Relaxed structures from a DFT study of Pb on Ge's site in GeO2 (P42/mnm)

They can include metastable forms and reference structures, such as a clean host or a free molecule. Learned potentials proposed many of the starting structures, and made any amorphous part.

A periodic cell (Ge31O64Pb), relaxed in r2SCAN:
96
Lattice="0 8.8233 -5.7402 8.8233 0 -5.7402 -8.8233 0 -5.7402" pbc="T T T"
O 0.911 7.903 -15.595
O -1.362 7.466 -14.342
O 0.859 3.549 -12.924
O -0.86 5.267 -12.91
Ge -2.205 6.621 -12.908
Ge 2.216 6.606 -12.912
O -3.561 7.964 -12.909
O 0.866 7.956 -12.884
O 5.274 7.965 -12.924
O -1.325 3.027 -11.482
Ge 0.005 4.403 -11.482
O 1.358 5.744 -11.481
O -3.066 5.757 -11.482
O 7.363 7.371 -11.481
O -5.802 7.503 -11.482
O -1.348 7.478 -11.482
O 3.078 7.466 -11.482
Ge 4.42 8.819 -11.482
O -3.558 3.558 -10.055
O -5.264 5.267 -10.056
O -0.86 5.266 -10.054
Ge -2.205 6.621 -10.056
Ge 2.217 6.607 -10.051
O -3.561 7.963 -10.054
O 0.867 7.957 -10.08
Ge -2.23 2.23 -10.026
Ge 2.249 2.252 -10.026
O 0.858 3.548 -10.04
O 5.266 3.557 -10.041
O 3.557 5.269 -10.041
Ge -6.593 6.594 -10.025
Ge 6.574 6.576 -10.026
O 5.274 7.965 -10.039
O -0.914 0.917 -9.858
O -3.105 1.377 -8.595
O 1.36 1.359 -8.603
O 5.717 1.377 -8.629
O -5.746 3.079 -8.636
O -1.378 3.107 -8.594
O 3.077 3.08 -8.588
O 7.447 3.107 -8.629
Ge -4.411 4.413 -8.611
Ge -0.001 4.413 -8.612
Ge 4.412 4.413 -8.612
O -7.446 5.716 -8.594
O -3.077 5.747 -8.635
O 1.378 5.716 -8.629
O 5.746 5.747 -8.588
O -5.719 7.448 -8.595
O 3.104 7.449 -8.629
O -1.362 7.465 -8.622
Ge -0.002 0.001 -8.538
O 0.912 7.904 -7.369
O -5.276 0.861 -7.184
O 3.558 0.861 -7.169
Ge -2.218 2.218 -7.172
Ge 2.202 2.204 -7.169
Ge 6.593 2.229 -7.198
Ge -6.574 2.252 -7.198
O -3.558 3.557 -7.182
O 0.858 3.558 -7.169
O 5.265 3.559 -7.168
O -5.267 5.269 -7.182
O -0.858 5.279 -7.183
O 3.559 5.268 -7.168
Ge -2.249 6.577 -7.197
Ge 2.23 6.594 -7.198
O -0.868 0.87 -7.144
Pb -8.817 0 -5.742
Ge -4.422 0.007 -5.742
Ge -0.001 0.001 -5.742
O 1.346 1.347 -5.742
O 5.795 1.327 -5.742
O -3.08 1.359 -5.741
O -7.364 1.461 -5.742
O -5.724 3.102 -5.741
O -1.36 3.082 -5.741
O 3.065 3.068 -5.742
Ge -4.411 4.414 -5.742
Ge -0.006 4.422 -5.742
Ge 4.411 4.411 -5.742
O -3.098 5.725 -5.742
O 1.327 5.795 -5.742
O -5.276 0.861 -4.3
O -0.868 0.87 -4.34
O 3.558 0.861 -4.314
Ge -2.218 2.219 -4.31
Ge 2.202 2.204 -4.315
O 0.858 3.559 -4.314
O -0.858 5.279 -4.3
Ge -4.413 0.001 -2.872
Ge -0.002 0.002 -2.945
Ge 4.411 0.001 -2.872
O 1.36 1.36 -2.88
Ge -0.001 4.413 -2.871
O -0.916 0.915 -1.625

A periodic cell (Ge31O64Pb, charge +2), relaxed in r2SCAN:
96
Lattice="0 8.8233 -5.7402 8.8233 0 -5.7402 -8.8233 0 -5.7402" pbc="T T T"
O 1.083 8.284 -15.802
O 1.308 5.851 -14.406
O -1.283 7.45 -14.395
O 0.87 3.486 -12.931
O -0.832 5.255 -12.918
Ge -2.173 6.634 -12.922
Ge 2.205 6.618 -12.929
O 5.323 7.95 -12.905
O -3.524 7.991 -12.929
O 0.869 7.975 -12.908
O -1.325 3.033 -11.488
Ge 0.02 4.397 -11.482
Ge 4.361 4.381 -11.481
Ge -4.424 4.474 -11.503
O 1.351 5.735 -11.501
O 5.675 5.701 -11.491
O -3.048 5.774 -11.498
O 3.084 7.444 -11.495
O -5.713 7.469 -11.499
O -1.32 7.47 -11.492
Ge 4.419 8.788 -11.482
O 1.448 0.691 -10.917
O 0.844 3.458 -10.052
O 5.196 3.529 -10.054
O -3.566 3.583 -10.086
O -0.845 5.246 -10.056
O 3.501 5.229 -10.059
Ge -6.506 6.6 -10.066
Ge -2.176 6.62 -10.062
Ge 2.204 6.6 -10.062
O 0.879 7.949 -10.101
Ge -2.275 2.292 -10.004
O -5.255 5.268 -10.05
Ge 6.546 6.514 -10.025
O -3.522 7.957 -10.042
O 5.304 7.956 -10.045
Ge 2.246 2.158 -9.916
O -0.934 0.983 -9.794
O -5.708 3.09 -8.698
O 7.389 3.189 -8.665
Ge 0.044 8.793 -8.705
O -3.14 1.402 -8.59
O 5.752 1.382 -8.617
O -1.408 3.128 -8.576
O 3.068 3.076 -8.565
Ge -4.394 4.421 -8.618
Ge 0.01 4.392 -8.609
Ge 4.372 4.427 -8.615
O -3.077 5.733 -8.644
O 5.737 5.749 -8.58
O 1.339 5.751 -8.63
O -5.709 7.46 -8.6
O -1.352 7.465 -8.605
O 3.07 7.472 -8.636
Ge -4.356 8.82 -8.591
Ge 4.411 8.817 -8.617
Ge -0.017 0.064 -8.505
O 1.354 1.368 -8.49
Ge -6.501 2.273 -7.325
O 0.838 7.995 -7.261
O -5.317 0.84 -7.156
O 3.603 0.865 -7.153
Ge -2.232 2.223 -7.161
Ge 6.559 2.332 -7.235
O -3.622 3.526 -7.165
O 0.875 3.576 -7.154
O 5.227 3.581 -7.167
O -5.338 5.206 -7.192
O -0.865 5.247 -7.192
O 3.517 5.293 -7.183
Ge -2.252 6.506 -7.207
Ge 2.163 6.661 -7.195
O -0.896 0.872 -7.126
Ge 2.232 2.224 -7.126
Pb 8.283 0.161 -5.839
O 5.902 1.272 -5.762
Ge -4.384 0 -5.726
Ge -0.001 0.014 -5.742
O 1.36 1.346 -5.737
O -3.08 1.358 -5.739
O -5.885 2.926 -5.731
O -1.368 3.083 -5.743
O 3.083 3.089 -5.736
Ge -0.005 4.428 -5.741
O 1.313 5.848 -5.717
O -1.386 7.211 -5.73
O -5.192 0.872 -4.253
O -0.846 0.87 -4.337
O 3.597 0.866 -4.334
Ge -2.214 2.219 -4.321
Ge 2.221 2.207 -4.349
O 0.874 3.567 -4.31
O -0.879 5.25 -4.31
O 1.427 1.333 -2.911
Ge -0.005 4.419 -2.894
O -0.806 1.139 -1.773

A periodic cell (Ge77O156Pb), relaxed in r2SCAN:
234
Lattice="0 13.235 2.8701 -13.235 0 2.8701 8.8233 4.4117 11.4803" pbc="T T T"
O -5.267 0.862 1.432
O -0.862 5.268 1.432
Ge -2.231 2.231 1.458
O -0.913 0.914 1.624
Pb -13.233 -0.001 2.87
O -7.474 1.354 2.868
O -3.107 1.379 2.894
O 1.363 1.364 2.88
O -11.77 1.465 2.87
O -10.119 3.117 2.87
O -5.756 3.066 2.869
O -1.379 3.107 2.894
Ge -8.801 4.434 2.87
Ge -4.416 4.417 2.871
Ge -0.004 4.42 2.876
O -7.469 5.766 2.87
O -3.065 5.757 2.869
O 1.349 5.764 2.872
O -5.766 7.47 2.87
O -1.353 7.476 2.869
Ge -4.434 8.801 2.87
Ge -0.006 8.825 2.869
O -3.116 10.119 2.87
O -1.466 11.772 2.87
O -9.667 0.871 4.314
Ge -6.618 2.21 4.306
Ge -2.216 2.215 4.318
Ge 2.206 2.206 4.314
Ge -10.975 2.261 4.327
O -12.366 3.569 4.317
O -7.949 3.569 4.311
O -3.561 3.562 4.307
O 0.858 3.559 4.308
O -9.667 5.288 4.311
O -5.274 5.275 4.302
O -0.854 5.283 4.311
Ge -11.026 6.619 4.307
Ge -6.618 6.618 4.308
Ge -2.208 6.619 4.306
Ge 2.206 6.621 4.306
O -3.568 7.949 4.312
O -7.962 7.961 4.304
O 0.86 7.97 4.301
O -9.674 9.674 4.311
O -5.287 9.668 4.312
O -0.869 9.669 4.314
Ge -6.62 11.026 4.307
Ge -2.261 10.976 4.328
O -3.569 12.366 4.317
O 0.911 12.321 4.496
O -5.758 3.065 5.74
O -1.35 3.071 5.746
O 3.066 3.064 5.741
Ge -8.81 4.428 5.744
Ge -4.414 4.415 5.731
Ge 0.001 4.416 5.742
O -7.474 5.767 5.743
O -3.063 5.758 5.74
O 1.347 5.764 5.739
O -10.17 7.482 5.742
O -5.767 7.474 5.743
O -1.35 7.478 5.741
O 3.063 7.48 5.741
Ge -8.813 8.813 5.742
Ge -4.427 8.811 5.744
Ge 0.003 8.818 5.745
O -11.911 10.203 5.739
O -7.481 10.169 5.742
O -10.204 11.913 5.739
O -5.764 11.887 5.742
Ge -8.824 13.242 5.739
Ge -4.42 13.239 5.747
O -10.15 3.086 5.762
O 1.379 10.129 5.762
O -3.085 10.151 5.763
O -1.365 11.873 5.751
Ge -0.001 13.237 5.828
Ge -6.618 2.206 7.173
Ge -2.206 2.206 7.175
O -7.959 3.561 7.177
O -3.553 3.553 7.159
O 0.862 3.556 7.174
O 5.268 3.555 7.172
O -9.678 5.279 7.177
O -5.273 5.274 7.159
O -0.855 5.274 7.176
O 3.543 5.265 7.17
Ge -6.619 6.619 7.179
Ge -2.205 6.619 7.173
Ge 2.206 6.618 7.175
O -7.964 7.964 7.178
O -3.56 7.959 7.177
O 0.853 7.954 7.181
O -9.675 9.677 7.17
O -5.278 9.679 7.177
O -0.856 9.68 7.179
O 3.558 9.678 7.181
Ge -11.005 11.005 7.196
Ge -6.621 11.029 7.176
Ge -2.205 11.03 7.185
Ge 2.213 11.021 7.186
O -7.97 12.375 7.171
O -3.559 12.377 7.179
O 0.862 12.372 7.226
O -5.283 14.089 7.181
O -0.865 14.1 7.226
O -5.758 3.063 8.6
O -1.34 3.062 8.604
O 3.066 3.061 8.609
Ge -8.825 4.413 8.609
Ge -4.41 4.411 8.574
Ge 0.005 4.413 8.608
Ge 4.406 4.415 8.606
O -7.482 5.763 8.606
O -3.062 5.758 8.599
O 1.353 5.759 8.611
O 5.719 5.789 8.588
O -5.763 7.483 8.605
O -1.348 7.477 8.61
O 3.069 7.474 8.61
Ge -8.822 8.823 8.613
Ge -4.412 8.825 8.609
Ge 0.001 8.821 8.612
Ge 4.411 8.824 8.608
O -7.48 10.173 8.611
O -3.063 10.17 8.611
O 1.352 10.164 8.615
O -10.131 11.858 8.632
O -5.764 11.888 8.609
O -1.349 11.889 8.621
O 3.07 11.884 8.615
Ge -8.817 13.233 8.615
Ge -4.416 13.234 8.613
Ge -0.001 13.235 8.646
Ge 4.413 13.234 8.612
O -7.477 14.586 8.612
O -3.071 14.585 8.617
O 1.347 14.584 8.62
O -3.547 3.548 9.995
O 0.872 3.558 10.039
O -5.274 5.275 9.994
O -0.853 5.269 10.041
O 3.559 5.272 10.049
Ge -6.625 6.626 10.035
Ge -2.206 6.617 10.036
Ge 2.21 6.617 10.044
Ge 6.594 6.642 10.024
O -7.969 7.97 10.04
O -3.555 7.967 10.042
O 0.867 7.968 10.043
O -5.265 9.693 10.04
O -0.851 9.688 10.044
O 3.553 9.682 10.043
Ge -6.617 11.029 10.046
Ge -2.206 11.028 10.048
Ge 2.208 11.028 10.042
O -3.556 12.373 10.045
O 5.267 12.368 10.043
O -9.679 14.092 10.049
O -5.273 14.091 10.046
O 3.547 14.086 10.044
Ge 2.207 15.441 10.047
O 5.265 7.971 10.051
O -7.955 12.382 10.051
O 0.862 12.373 10.062
O -0.858 14.094 10.062
Ge -4.411 4.411 11.392
Ge 0.009 4.408 11.474
Ge 4.413 4.405 11.482
O 5.792 5.735 11.482
O -3.047 5.774 11.47
O 1.352 5.76 11.479
O 7.5 7.444 11.482
O -5.789 7.517 11.459
O -1.326 7.496 11.458
O 3.07 7.477 11.478
Ge -4.414 8.829 11.476
Ge 0.016 8.837 11.476
Ge 4.403 8.833 11.479
O -7.474 10.167 11.48
O -3.061 10.169 11.479
O 1.356 10.173 11.478
O 5.758 10.166 11.478
O -5.759 11.883 11.482
O -1.348 11.889 11.481
O 3.062 11.88 11.478
Ge -4.413 13.231 11.479
Ge 0.003 13.232 11.49
Ge 4.399 13.22 11.476
O -7.477 14.583 11.48
O -3.061 14.576 11.474
O 1.346 14.582 11.481
O 5.739 14.561 11.458
O -5.324 5.324 12.726
O -0.843 5.281 12.903
Ge 2.208 6.621 12.913
Ge -2.151 6.672 12.893
O -3.542 7.979 12.906
O 0.876 7.979 12.909
O 5.263 7.973 12.909
O -5.272 9.677 12.919
O -0.843 9.698 12.909
O 3.551 9.685 12.916
Ge -6.617 11.027 12.915
Ge -2.203 11.028 12.915
Ge 2.207 11.029 12.912
Ge 6.614 11.028 12.913
O -3.558 12.364 12.909
O 0.863 12.372 12.919
O 5.256 12.36 12.909
O -5.269 14.088 12.912
O -0.85 14.085 12.914
O 3.537 14.078 12.909
O 7.955 14.079 12.904
Ge -6.617 15.441 12.907
Ge -2.196 15.432 12.902
Ge 2.207 15.438 12.915
Ge 6.564 15.386 12.894
O 5.256 16.776 12.906
O -5.76 11.884 14.349
Ge -4.407 13.227 14.345
Ge 0.005 13.23 14.349
O -3.031 14.539 14.327
O -5.775 16.283 14.34
O -1.305 16.268 14.327
Ge -4.406 8.822 14.351
O -3.058 10.171 14.352
O -1.346 11.89 14.351
O 1.345 14.581 14.351
O 3.063 16.293 14.352
O -3.499 16.731 15.595
O -3.55 12.379 15.789
Ge -2.18 15.415 15.762
O 0.856 16.785 15.789

A periodic cell (Ge31O64Pb), relaxed in HSE06:
96
Lattice="0 8.8233 -5.7402 8.8233 0 -5.7402 -8.8233 0 -5.7402" pbc="T T T"
O 0.903 7.916 -15.604
O -1.37 7.458 -14.339
O 0.855 3.555 -12.923
O -0.856 5.261 -12.91
Ge -2.206 6.619 -12.909
Ge 2.217 6.607 -12.912
O -3.566 7.968 -12.909
O 0.859 7.964 -12.885
O 5.267 7.968 -12.923
O -1.333 3.027 -11.482
Ge 0.005 4.405 -11.482
O -3.062 5.761 -11.482
O 1.362 5.753 -11.482
O 7.367 7.372 -11.482
O -5.801 7.494 -11.482
O -1.355 7.472 -11.482
O 3.07 7.463 -11.482
Ge 4.418 8.818 -11.482
O -3.56 3.56 -10.055
O -5.263 5.266 -10.056
O -0.856 5.261 -10.054
Ge -2.206 6.619 -10.055
Ge 2.217 6.607 -10.051
O -3.566 7.968 -10.054
O 0.859 7.964 -10.079
Ge -2.225 2.226 -10.022
Ge 2.248 2.25 -10.033
O 0.856 3.555 -10.04
O 5.262 3.561 -10.04
O 3.561 5.265 -10.04
Ge -6.598 6.598 -10.022
Ge 6.575 6.577 -10.033
O 5.267 7.968 -10.04
O -0.905 0.907 -9.865
O -3.095 1.376 -8.593
O 1.368 1.368 -8.599
O 5.728 1.376 -8.63
O -5.752 3.074 -8.627
O -1.376 3.097 -8.593
O 3.071 3.074 -8.596
O 7.447 3.096 -8.63
Ge -4.412 4.413 -8.611
Ge -0.001 4.413 -8.612
Ge 4.412 4.413 -8.613
O -7.447 5.727 -8.593
O 1.376 5.728 -8.63
O -3.073 5.752 -8.627
O 5.751 5.752 -8.596
O -5.729 7.449 -8.594
O 3.094 7.449 -8.63
O -1.37 7.457 -8.625
Ge -0.001 0.001 -8.538
O 0.903 7.916 -7.36
O -5.269 0.858 -7.184
O 3.564 0.857 -7.17
Ge -6.576 2.25 -7.191
Ge -2.218 2.219 -7.172
Ge 2.205 2.206 -7.168
Ge 6.598 2.226 -7.201
O -3.561 3.561 -7.184
O 0.854 3.564 -7.17
O 5.263 3.56 -7.168
O -5.263 5.265 -7.184
O -0.856 5.271 -7.183
O 3.56 5.266 -7.168
Ge -2.248 6.577 -7.191
Ge 2.225 6.598 -7.201
O -0.86 0.862 -7.144
Ge -4.42 0.008 -5.742
Ge -0.001 0.001 -5.742
O 5.797 1.334 -5.742
O -3.072 1.363 -5.742
O 1.353 1.354 -5.741
O -7.369 1.455 -5.742
O -5.722 3.104 -5.742
O -1.363 3.073 -5.742
O 3.061 3.064 -5.742
Ge -4.412 4.413 -5.742
Ge -0.007 4.42 -5.742
Ge 4.411 4.412 -5.742
O -3.101 5.722 -5.742
O 1.333 5.797 -5.742
O -5.269 0.858 -4.3
O -0.86 0.861 -4.339
O 3.564 0.857 -4.314
Ge -2.218 2.219 -4.311
Ge 2.205 2.206 -4.315
O 0.854 3.564 -4.313
O -0.856 5.271 -4.3
Ge -4.413 0.001 -2.872
Ge -0.001 0.001 -2.946
Ge 4.411 0.001 -2.872
O 1.367 1.368 -2.883
Ge 0 4.413 -2.872
O -0.906 0.905 -1.618
Pb 0.002 0 -0.001

A periodic cell (Ge31O64Pb, charge +2), relaxed in HSE06:
96
Lattice="0 8.8233 -5.7402 8.8233 0 -5.7402 -8.8233 0 -5.7402" pbc="T T T"
O 1.099 8.311 -15.761
O 1.33 5.84 -14.405
O -1.299 7.455 -14.384
O 0.872 3.492 -12.936
O -0.824 5.249 -12.924
Ge -2.172 6.635 -12.924
Ge 2.203 6.62 -12.933
O 5.306 7.949 -12.912
O -3.542 7.99 -12.928
O 0.858 7.988 -12.912
O -1.32 3.023 -11.495
Ge 0.023 4.393 -11.485
Ge 4.385 4.405 -11.48
Ge -4.407 4.463 -11.508
O 1.352 5.741 -11.503
O -3.038 5.772 -11.5
O 3.07 7.444 -11.496
O -5.726 7.474 -11.494
O -1.327 7.467 -11.495
Ge 4.412 8.794 -11.484
O 1.443 0.656 -10.849
O 5.19 3.537 -10.055
O -3.559 3.583 -10.082
O -0.839 5.239 -10.058
O 3.508 5.227 -10.062
O -5.233 5.263 -10.058
Ge -6.483 6.577 -10.063
Ge -2.174 6.623 -10.067
Ge 2.204 6.597 -10.064
O 0.875 7.956 -10.1
Ge -2.275 2.284 -10.01
O 0.843 3.464 -10.049
Ge 6.544 6.526 -10.022
O -3.529 7.957 -10.046
O 5.282 7.953 -10.046
Ge 2.251 2.163 -9.911
O -0.949 0.956 -9.805
O -5.708 3.099 -8.7
O 7.403 3.164 -8.666
Ge 0.039 8.794 -8.714
O -3.132 1.399 -8.588
O 5.75 1.391 -8.625
O -1.406 3.112 -8.578
O 3.067 3.075 -8.563
Ge -4.386 4.423 -8.615
Ge 0.007 4.394 -8.611
Ge 4.372 4.428 -8.617
O -3.071 5.729 -8.64
O 1.348 5.75 -8.63
O 5.745 5.751 -8.588
O -5.707 7.446 -8.604
O -1.36 7.452 -8.616
O 3.064 7.463 -8.635
Ge -4.357 8.822 -8.593
Ge 4.408 8.815 -8.618
Ge -0.027 0.082 -8.498
O 1.35 1.396 -8.479
Ge -6.487 2.292 -7.329
O 0.837 7.997 -7.28
O -5.317 0.843 -7.164
O 3.601 0.856 -7.155
Ge -2.24 2.225 -7.161
Ge 6.559 2.322 -7.234
O -3.629 3.527 -7.163
O 0.865 3.59 -7.151
O 5.238 3.584 -7.174
O -5.323 5.206 -7.187
O -0.864 5.254 -7.189
O 3.536 5.285 -7.181
Ge -2.257 6.513 -7.212
Ge 2.168 6.66 -7.197
O -0.889 0.876 -7.122
Ge 2.227 2.23 -7.121
Pb 8.351 0.14 -5.834
O 5.889 1.291 -5.762
Ge -4.388 0.002 -5.728
Ge 0 0.009 -5.742
O -3.078 1.358 -5.74
O 1.363 1.355 -5.735
O -5.905 2.904 -5.731
O -1.381 3.082 -5.743
O 3.08 3.083 -5.735
Ge -0.008 4.429 -5.742
O -3.134 5.7 -5.75
O 1.324 5.859 -5.718
O -1.436 7.244 -5.733
Ge 2.214 2.205 -4.351
O -0.84 0.862 -4.344
O 3.591 0.858 -4.33
Ge -2.219 2.22 -4.323
O 0.867 3.579 -4.316
O -0.872 5.26 -4.312
O -5.185 0.873 -4.248
O 1.422 1.363 -2.905
Ge -0.007 4.418 -2.896
O -0.849 1.082 -1.775

A periodic cell (Ge31O64Pb, charge +2), relaxed in DD-RSH-CAM:
96
Lattice="0 8.8233 -5.7402 8.8233 0 -5.7402 -8.8233 0 -5.7402" pbc="T T T"
O 1.098 8.324 -15.737
O 1.34 5.838 -14.404
O -1.31 7.456 -14.38
O 0.872 3.501 -12.939
O -0.821 5.246 -12.927
Ge -2.175 6.634 -12.922
Ge 2.204 6.62 -12.933
O -3.548 7.992 -12.927
O 0.852 7.993 -12.913
O 5.3 7.952 -12.912
O -1.317 3.015 -11.498
Ge 0.024 4.393 -11.486
Ge 4.396 4.419 -11.48
Ge -4.399 4.454 -11.51
O 1.355 5.747 -11.502
O -3.035 5.771 -11.501
O 3.064 7.441 -11.496
O -5.734 7.475 -11.491
O -1.331 7.463 -11.495
Ge 4.408 8.797 -11.485
O 1.435 0.653 -10.821
O 5.189 3.543 -10.058
O -3.556 3.584 -10.081
O -0.836 5.235 -10.058
O 3.513 5.227 -10.063
O -5.223 5.257 -10.062
Ge -6.472 6.566 -10.061
Ge -2.178 6.621 -10.07
Ge 2.202 6.598 -10.062
O 0.869 7.963 -10.098
Ge -2.272 2.278 -10.012
O 0.841 3.47 -10.047
Ge 6.545 6.531 -10.02
O -3.534 7.959 -10.047
O 5.275 7.956 -10.047
Ge 2.253 2.162 -9.906
O -0.951 0.941 -9.821
O -5.708 3.1 -8.705
O 7.408 3.152 -8.665
Ge 0.031 8.8 -8.716
O -3.125 1.399 -8.59
O 5.749 1.394 -8.626
O -1.405 3.104 -8.579
O 3.067 3.072 -8.562
Ge -4.382 4.421 -8.616
Ge 0.005 4.396 -8.611
Ge 4.373 4.426 -8.617
O -3.069 5.73 -8.64
O 1.351 5.754 -8.629
O 5.748 5.755 -8.59
O -5.709 7.44 -8.605
O -1.364 7.445 -8.621
O 3.061 7.46 -8.634
Ge -4.358 8.821 -8.593
Ge 4.407 8.817 -8.617
Ge -0.027 0.092 -8.496
O 1.35 1.409 -8.475
Ge -6.483 2.299 -7.337
O 0.837 7.999 -7.287
O -5.311 0.844 -7.169
O 3.601 0.851 -7.157
Ge -2.241 2.225 -7.162
Ge 6.56 2.315 -7.235
O -3.629 3.531 -7.161
O 5.242 3.586 -7.178
O -5.315 5.204 -7.185
O -0.862 5.256 -7.186
O 3.544 5.279 -7.18
Ge -2.257 6.516 -7.216
Ge 2.174 6.656 -7.198
O -0.887 0.875 -7.121
Ge 2.225 2.233 -7.118
O 0.86 3.596 -7.149
Pb 8.382 0.122 -5.843
O 5.882 1.301 -5.761
O -3.127 5.707 -5.751
Ge -4.388 0.003 -5.728
Ge 0 0.007 -5.744
O -3.075 1.362 -5.739
O 1.365 1.361 -5.734
O -5.921 2.888 -5.732
O -1.388 3.079 -5.741
O 3.079 3.079 -5.736
Ge -0.012 4.428 -5.742
O 1.331 5.863 -5.719
O -1.456 7.259 -5.736
Ge 2.215 2.207 -4.354
O -0.838 0.856 -4.346
O 3.59 0.854 -4.328
Ge -2.222 2.221 -4.321
O 0.863 3.585 -4.318
O -0.869 5.263 -4.314
O -5.185 0.867 -4.246
O 1.42 1.375 -2.906
Ge -0.01 4.417 -2.897
O -0.866 1.054 -1.762

A periodic cell (Ge31O64Pb), relaxed in DD-RSH-CAM:
96
Lattice="0 8.8233 -5.7402 8.8233 0 -5.7402 -8.8233 0 -5.7402" pbc="T T T"
O 0.901 7.921 -15.602
O -1.373 7.453 -14.338
O 0.856 3.562 -12.922
O -0.853 5.256 -12.911
Ge -2.206 6.619 -12.909
Ge 2.218 6.606 -12.911
O -3.57 7.971 -12.91
O 0.855 7.968 -12.883
O 5.261 7.968 -12.922
O -1.337 3.026 -11.482
Ge 0.005 4.408 -11.482
O -3.06 5.764 -11.482
O 1.364 5.757 -11.482
O -5.8 7.489 -11.482
O -1.359 7.466 -11.482
O 3.066 7.461 -11.482
Ge 4.416 8.819 -11.482
O -3.563 3.563 -10.054
O -5.261 5.262 -10.054
O -0.853 5.256 -10.053
Ge -2.206 6.619 -10.054
Ge 2.218 6.606 -10.053
O -3.57 7.971 -10.053
O 0.855 7.968 -10.08
Ge -2.225 2.226 -10.023
Ge 2.251 2.252 -10.028
O 0.856 3.562 -10.042
O 5.26 3.564 -10.04
O 3.563 5.262 -10.04
Ge -6.599 6.599 -10.022
Ge 6.572 6.574 -10.028
O 5.261 7.968 -10.041
O -0.902 0.904 -9.863
O -3.088 1.376 -8.594
O 1.371 1.372 -8.598
O 5.735 1.376 -8.63
O -5.752 3.073 -8.629
O -1.376 3.089 -8.594
O 3.071 3.073 -8.595
O 7.447 3.089 -8.63
Ge -4.412 4.413 -8.609
Ge 0 4.413 -8.612
Ge 4.411 4.413 -8.614
O -7.448 5.736 -8.593
O 1.376 5.736 -8.63
O -3.072 5.752 -8.629
O 5.751 5.752 -8.595
O -5.737 7.449 -8.594
O 3.087 7.449 -8.63
O -1.373 7.453 -8.626
Ge -0.001 0.001 -8.533
O 0.901 7.921 -7.361
O -5.262 0.858 -7.182
O 3.568 0.854 -7.171
Ge -2.219 2.22 -7.171
Ge 2.205 2.206 -7.17
Ge 6.598 2.226 -7.201
Ge -6.573 2.252 -7.195
O -3.564 3.564 -7.183
O 0.852 3.569 -7.17
O 5.26 3.563 -7.169
O -5.26 5.262 -7.183
O -0.857 5.264 -7.182
O 3.562 5.262 -7.17
Ge -2.252 6.574 -7.196
Ge 2.225 6.599 -7.201
O -0.857 0.858 -7.143
Ge -4.417 0.006 -5.742
Ge -0.001 0.001 -5.742
O 5.798 1.337 -5.742
O -3.067 1.365 -5.742
O 1.358 1.359 -5.742
O -7.359 1.466 -5.742
O -5.724 3.102 -5.742
O -1.365 3.069 -5.742
O 3.059 3.061 -5.742
Ge -4.412 4.413 -5.742
Ge -0.006 4.418 -5.742
Ge 4.411 4.412 -5.742
O -3.1 5.724 -5.742
O 1.336 5.799 -5.742
O -1.466 7.36 -5.742
O -5.262 0.858 -4.302
O -0.857 0.858 -4.34
O 3.568 0.854 -4.313
Ge -2.219 2.22 -4.312
Ge 2.205 2.206 -4.314
O 0.852 3.569 -4.313
O -0.857 5.264 -4.301
Ge -4.412 0.001 -2.872
Ge -0.001 0.001 -2.95
Ge 4.411 0.001 -2.872
O 1.371 1.372 -2.885
Ge 0 4.413 -2.872
O -0.903 0.903 -1.621
Pb 0 0 -0.002
